Crystal record: InBN2 (I-42d)

InBN2 was modelled from InAlN2 (Pmc21; itself made from AlN by substitution) by relaxing it anew from a structure of space group I-42d, then replacing Al by B.

The geometry is from PBE (VASP, 520 eV cutoff) under symmetry constraints. Single-point runs followed with the hybrid HSE06@PBE (GPAW) and r2SCAN (VASP). Values from the machine-learned potential PET-OMAD-S follow a separate relaxation.

Computing times, on virtual CPUs of a shared server
Method | k-points | One run
PBE (VASP) | 7×7×7 | not given
r2SCAN (VASP) | 7×7×7 | not given
HSE06@PBE (GPAW) | 4×4×4 | 5 min on 2 CPUs
PET-OMAD-S | n/a | under 1 s on 1 CPU
One run is the wall time to compute the 8-atom cell from scratch, at fixed geometry with those k-points, plus any analysis of its bands, orbitals and charges, which differs between methods.

The HSE06@PBE k-mesh misses a band edge, which was reached by a step of 0.19 eV along the PBE bands.

data_InBN2
_symmetry_space_group_name_H-M 'I-42d'
_symmetry_Int_Tables_number 122
_cell_length_a 4.533
_cell_length_b 4.533
_cell_length_c 7.643
_cell_angle_alpha 90
_cell_angle_beta 90
_cell_angle_gamma 90
loop_
_atom_site_label
_atom_site_fract_x
_atom_site_fract_y
_atom_site_fract_z
N1 0.1452 0.25 0.125
B1 0 0 0
In1 0 0 0.5

In has 4 N at 2.19 Å; B has 4 N at 1.62 Å.

At 0 K, PET-OMAD-S finds no imaginary vibration in a supercell of 64 atoms.

Property | Method and value
Band gap (eV) | PBE gives 1.76, HSE06@PBE gives 2.83, r2SCAN gives 2.10
Formation energy (eV/atom) | PBE gives −0.226, PET-OMAD-S gives −0.389
Volume per atom (Å³) | PBE gives 9.82, PET-OMAD-S gives 9.55
Bulk modulus (GPa) | PET-OMAD-S gives 222
Harmonic-mean electron mass (m_e) | PBE gives 0.304

In PBE the gap is nearly direct; the valence edge is mainly N p; the conduction edge is mainly N p, N s and In s.